Relaxed structures: Sc6ZnTe2

Films of Sc6ZnTe2 with (10-10) faces were cut to different thicknesses. Each has the bulk's composition, and bare surfaces. Indices refer to the conventional cell of the ordered crystal (P-62m). The in-plane lattice was held at the bulk's, and all atoms relaxed.

The (10-10) surface of Sc6ZnTe2 (P-62m), 6.7 Å film, relaxed in r2SCAN:
9
Lattice="7.7525 0 0 0 3.8593 0 0 0 18.313" pbc="T T F"
Sc 2.173 0 6.81
Te 7.691 1.93 6.935
Sc 4.809 1.93 7.374
Zn 4.149 0 9.156
Sc 7.08 0 9.156
Sc 2.065 1.93 9.156
Sc 4.809 1.93 10.939
Te 7.691 1.93 11.378
Sc 2.173 0 11.503

The (10-10) surface of Sc6ZnTe2 (P-62m), 6.7 Å film, relaxed in PBEsol:
9
Lattice="7.7062 0 0 0 3.7604 0 0 0 18.313" pbc="T T F"
Sc 2.179 0 6.799
Te 7.655 1.88 6.955
Sc 4.798 1.88 7.372
Zn 4.087 0 9.156
Sc 7.019 0 9.156
Sc 2.015 1.88 9.156
Sc 4.798 1.88 10.941
Te 7.655 1.88 11.358
Sc 2.179 0 11.514

The (10-10) surface of Sc6ZnTe2 (P-62m), 13.3 Å film, relaxed in r2SCAN:
18
Lattice="7.7525 0 0 0 3.8593 0 0 0 24.9865" pbc="T T F"
Sc 2.135 0 6.797
Te 7.679 1.93 6.924
Sc 4.8 1.93 7.316
Zn 4.013 0 9.051
Sc 7.015 0 9.153
Sc 2.027 1.93 9.167
Sc 4.842 1.93 10.769
Te 0.016 1.93 11.383
Sc 2.359 0 11.798
Sc 6.235 0 13.189
Te 3.892 1.93 13.603
Sc 0.965 1.93 14.217
Sc 3.139 0 15.834
Sc 5.903 1.93 15.819
Zn 0.137 0 15.935
Sc 0.924 1.93 17.67
Te 3.803 1.93 18.063
Sc 6.012 0 18.189

The (10-10) surface of Sc6ZnTe2 (P-62m), 13.3 Å film, relaxed in PBEsol:
18
Lattice="7.7062 0 0 0 3.7604 0 0 0 24.9865" pbc="T T F"
Sc 2.156 0 6.814
Te 7.652 1.88 6.965
Sc 4.801 1.88 7.343
Zn 3.96 0 9.081
Sc 6.968 0 9.172
Sc 1.974 1.88 9.193
Sc 4.825 1.88 10.801
Te 0.011 1.88 11.391
Sc 2.33 0 11.821
Sc 6.183 0 13.166
Te 3.864 1.88 13.595
Sc 0.972 1.88 14.185
Sc 3.115 0 15.815
Sc 5.827 1.88 15.794
Zn 0.107 0 15.906
Sc 0.948 1.88 17.643
Te 3.798 1.88 18.022
Sc 6.01 0 18.173

The (10-10) surface of Sc6ZnTe2 (P-62m), 20.0 Å film, relaxed in r2SCAN:
27
Lattice="7.7525 0 0 0 3.8593 0 0 0 31.6599" pbc="T T F"
Sc 2.122 0 6.782
Te 7.666 1.93 6.909
Sc 4.785 1.93 7.291
Zn 4.002 0 9.025
Sc 6.999 0 9.137
Sc 2.018 1.93 9.15
Sc 4.826 1.93 10.746
Te 0 1.93 11.365
Sc 2.367 0 11.777
Sc 6.224 0 13.166
Te 3.906 1.93 13.589
Sc 0.983 1.93 14.181
Zn 0.023 0 15.83
Sc 3.098 0 15.83
Sc 5.866 1.93 15.83
Sc 0.983 1.93 17.479
Te 3.906 1.93 18.071
Sc 6.224 0 18.494
Sc 2.367 0 19.883
Te 0 1.93 20.295
Sc 4.826 1.93 20.914
Sc 6.999 0 22.523
Sc 2.018 1.93 22.509
Zn 4.002 0 22.635
Sc 4.785 1.93 24.369
Te 7.666 1.93 24.751
Sc 2.122 0 24.878

The (10-10) surface of Sc6ZnTe2 (P-62m), 20.0 Å film, relaxed in PBEsol:
27
Lattice="7.7062 0 0 0 3.7604 0 0 0 31.6599" pbc="T T F"
Sc 2.148 0 6.817
Te 7.642 1.88 6.969
Sc 4.791 1.88 7.337
Zn 3.951 0 9.074
Sc 6.955 0 9.174
Sc 1.966 1.88 9.197
Sc 4.809 1.88 10.799
Te 7.702 1.88 11.391
Sc 2.335 0 11.818
Sc 6.177 0 13.17
Te 3.878 1.88 13.603
Sc 0.987 1.88 14.164
Zn 0.019 0 15.83
Sc 3.089 0 15.83
Sc 5.799 1.88 15.83
Sc 0.987 1.88 17.496
Te 3.878 1.88 18.057
Sc 6.177 0 18.49
Sc 2.335 0 19.842
Te 7.702 1.88 20.269
Sc 4.809 1.88 20.861
Sc 6.955 0 22.486
Sc 1.966 1.88 22.463
Zn 3.951 0 22.586
Sc 4.791 1.88 24.323
Te 7.642 1.88 24.691
Sc 2.148 0 24.843
